Relaxed structures: BeSe

In BeSe, one Be atom in 27 was replaced by Ag, Au or Bi. All runs used one cell of 54 atoms, in which the atoms and the lattice relaxed.

Ag substituting for Be in BeSe (F-43m), 1 in 27, spin-polarized, relaxed in r2SCAN:
{"group": "F-43m", "cell": {"a": 15.578}, "sites": [["Ag", "4a", 0, 0, 0], ["Be", "16e", 0.1665, 0.1665, 0.3335], ["Be", "16e", 0.1666, 0.1666, 0.6666], ["Be", "24f", 0, 0, 0.3332], ["Be", "48h", 0.0001, 0.168, 0.168], ["Se", "4d", 0.25, 0.25, 0.75], ["Se", "16e", 0.0833, 0.0833, 0.4167], ["Se", "16e", 0.0927, 0.0927, 0.0927], ["Se", "24g", 0.0835, 0.25, 0.25], ["Se", "48h", 0.0832, 0.0832, 0.7501]]}

Ag substituting for Be in BeSe (F-43m), 1 in 27, spin-polarized, relaxed in PBEsol:
{"group": "F-43m", "cell": {"a": 15.473}, "sites": [["Ag", "4a", 0, 0, 0], ["Be", "16e", 0.1665, 0.1665, 0.3335], ["Be", "16e", 0.1666, 0.1666, 0.6666], ["Be", "24f", 0, 0, 0.3333], ["Be", "48h", 0.0001, 0.168, 0.832], ["Se", "4d", 0.25, 0.25, 0.75], ["Se", "16e", 0.0833, 0.0833, 0.4167], ["Se", "16e", 0.0926, 0.0926, 0.0926], ["Se", "24g", 0.0834, 0.25, 0.25], ["Se", "48h", 0.0832, 0.0832, 0.7501]]}

Au substituting for Be in BeSe (F-43m), 1 in 27, spin-polarized, relaxed in r2SCAN:
{"group": "F-43m", "cell": {"a": 15.576}, "sites": [["Au", "4a", 0, 0, 0], ["Be", "16e", 0.1665, 0.1665, 0.3335], ["Be", "16e", 0.1666, 0.1666, 0.6666], ["Be", "24f", 0, 0, 0.3333], ["Be", "48h", 0.0002, 0.1681, 0.8319], ["Se", "4d", 0.25, 0.25, 0.75], ["Se", "16e", 0.0833, 0.0833, 0.4167], ["Se", "16e", 0.0927, 0.0927, 0.0927], ["Se", "24g", 0.0835, 0.25, 0.25], ["Se", "48h", 0.0832, 0.0832, 0.7501]]}

Au substituting for Be in BeSe (F-43m), 1 in 27, spin-polarized, relaxed in PBEsol (doubtful):
{"group": "F-43m", "cell": {"a": 15.473}, "sites": [["Au", "4a", 0, 0, 0], ["Be", "16e", 0.1665, 0.1665, 0.3335], ["Be", "16e", 0.1666, 0.1666, 0.6666], ["Be", "24f", 0, 0, 0.3333], ["Be", "48h", 0.0003, 0.168, 0.832], ["Se", "4d", 0.25, 0.25, 0.75], ["Se", "16e", 0.0833, 0.0833, 0.4167], ["Se", "16e", 0.0926, 0.0926, 0.0926], ["Se", "24g", 0.0834, 0.25, 0.25], ["Se", "48h", 0.0832, 0.0832, 0.7501]]}

Au substituting for Be in BeSe (F-43m), 1 in 27, spin-polarized, relaxed in HSE06:
{"group": "F-43m", "cell": {"a": 15.529}, "sites": [["Au", "4a", 0, 0, 0], ["Be", "16e", 0.1665, 0.1665, 0.3335], ["Be", "16e", 0.1666, 0.1666, 0.6666], ["Be", "24f", 0, 0, 0.3333], ["Be", "48h", 0.0002, 0.1681, 0.8319], ["Se", "4d", 0.25, 0.25, 0.75], ["Se", "16e", 0.0833, 0.0833, 0.4167], ["Se", "16e", 0.0928, 0.0928, 0.0928], ["Se", "24g", 0.0835, 0.25, 0.25], ["Se", "48h", 0.0832, 0.0832, 0.75]]}

Bi substituting for Be in BeSe (F-43m), 1 in 27, spin-polarized, relaxed in r2SCAN:
{"group": "F-43m", "cell": {"a": 15.673}, "sites": [["Be", "16e", 0.1663, 0.1663, 0.3337], ["Be", "16e", 0.1666, 0.1666, 0.6666], ["Be", "24f", 0, 0, 0.3336], ["Be", "48h", 0.0007, 0.1699, 0.8301], ["Bi", "4a", 0, 0, 0], ["Se", "4d", 0.25, 0.25, 0.75], ["Se", "16e", 0.0833, 0.0833, 0.4167], ["Se", "16e", 0.1004, 0.1004, 0.1004], ["Se", "24g", 0.083, 0.25, 0.25], ["Se", "48h", 0.0832, 0.0832, 0.7501]]}

Bi substituting for Be in BeSe (F-43m), 1 in 27, spin-polarized, relaxed in PBEsol:
{"group": "F-43m", "cell": {"a": 15.563}, "sites": [["Be", "16e", 0.1663, 0.1663, 0.3337], ["Be", "16e", 0.1666, 0.1666, 0.6666], ["Be", "24f", 0, 0, 0.3337], ["Be", "48h", 0.0013, 0.1698, 0.8302], ["Bi", "4a", 0, 0, 0], ["Se", "4d", 0.25, 0.25, 0.75], ["Se", "16e", 0.0833, 0.0833, 0.4167], ["Se", "16e", 0.1007, 0.1007, 0.1007], ["Se", "24g", 0.083, 0.25, 0.25], ["Se", "48h", 0.0832, 0.0832, 0.7499]]}

Bi substituting for Be in BeSe (F-43m), 1 in 27, spin-polarized, relaxed in HSE06:
{"group": "F-43m", "cell": {"a": 15.628}, "sites": [["Be", "16e", 0.1664, 0.1664, 0.3336], ["Be", "16e", 0.1666, 0.1666, 0.6666], ["Be", "24f", 0, 0, 0.3336], ["Be", "48h", 0.0007, 0.1698, 0.8302], ["Bi", "4a", 0, 0, 0], ["Se", "4d", 0.25, 0.25, 0.75], ["Se", "16e", 0.0833, 0.0833, 0.4167], ["Se", "16e", 0.1006, 0.1006, 0.1006], ["Se", "24g", 0.0829, 0.25, 0.25], ["Se", "48h", 0.0832, 0.0832, 0.75]]}
